Orthorhombic Ga4BSb5 from first principles

Ga4BSb5 was modelled from Al4BSb5 (Imm2; itself made from GaAl4Sb5 by substitution) by replacing Al by Ga.

Structure relaxed by r2SCAN in our DFT code. Also run on that structure: the hybrid HSE06 (our DFT code).

Computing times, on virtual CPUs of a shared AMD EPYC server
Method | k-points | One run
r2SCAN (our DFT code) | 8×8×8 | 2.8 min on 2 CPUs
r2SCAN+rVV10 (our DFT code) | 8×8×8 | 82 s on 2 CPUs
HISS+SOC (our DFT code) | 4×4×4 | 4 min on 12 CPUs
HSE06 (our DFT code) | 8×8×8 | 1.8 min on 16 CPUs
One run is the wall time to compute the 10-atom cell from scratch, at fixed geometry with those k-points, plus any analysis of its bands, orbitals and charges, which differs between methods.

Spin-orbit coupling is left out of the properties listed below, though the crystal holds Sb. For the thermal conductivity, force constants were fitted to randomly displaced supercells, with k-meshes of their own, for the phonons' Boltzmann equation with three-phonon, four-phonon and isotope scattering. The crystal is perfect, ordered and at its 0 K volume, and conduction and scattering by electrons are left out. With r2SCAN or PBEsol, half of about 90 measured crystals came within a fifth and nine in ten within a factor of 2, not counting the softest and most anharmonic, for which no value is given. A random alloy can conduct several times less than an ordered one, and tens of times less if its masses differ widely. A learned potential lacks long-range dipole forces, and is typically 10 to 25% from DFT.

The crystal is orthorhombic (Imm2). Its primitive cell in POSCAR format:
Ga4BSb5
1.0
-4.1983 0 0
0 0 -5.9693
2.0992 -10.5419 -2.9846
B Ga Sb
1 4 5
Direct
0 0.0114 0
0.4065 0.5963 0.8129
0.8056 0.1896 0.6112
0.1944 0.8008 0.3888
0.5935 0.4092 0.1871
0.5 0.8009 0
0.9115 0.3251 0.8231
0.2999 0.9344 0.5998
0.7001 0.5342 0.4002
0.0885 0.1482 0.1769

Property | r2SCAN | HSE06
Band gap (eV) | 0.29 | 0.66
Formation energy (eV/atom) | −0.059 | n/a
Volume per atom (Å³) | 26.42 | n/a
Mean lattice thermal conductivity at 300 K (W/(m K)) | 21.3 | n/a

The r2SCAN gap is so narrow that the bands may be crossed or inverted. Local-orbital BLYP in the program SIESTA disagrees on the volume per atom, giving 29.66 Å³. N12 typically makes a semiconductor's gap 0.9 eV too narrow. N12 in the program VASP disagrees on the band gap, giving 0.00 eV.

At 0 K, r2SCAN finds no imaginary vibration at the zone centre.